Relaxed structures: PtPb4

Films of PtPb4 with (001) faces were cut to different thicknesses. Each has the bulk's composition, and bare surfaces. The in-plane lattice was held at the bulk's, and all atoms relaxed.

The (001) surface of PtPb4 (Ccce), 13.3 Å film, relaxed in PBEsol (VASP):
20
Lattice="6.9196 0.0001 0 -3.2197 5.8472 0 0 0 25.3037" pbc="T T F"
Pb 0.217 2.337 6.582
Pb 3.483 3.51 6.582
Pt 0 0 7.911
Pb 4.521 1.309 8.69
Pb -0.821 4.539 8.69
Pb 0.77 1.787 9.903
Pb 2.93 4.061 9.903
Pt -1.61 2.924 11.018
Pb 5.049 0.283 12.101
Pb -1.349 5.564 12.101
Pb 0.26 2.641 13.203
Pb 3.44 3.207 13.203
Pt 0 0 14.285
Pb 4.54 1.137 15.4
Pb -0.84 4.71 15.4
Pb 0.789 1.615 16.614
Pb 2.911 4.232 16.614
Pt -1.61 2.924 17.393
Pb 5.093 0.586 18.722
Pb -1.393 5.261 18.722
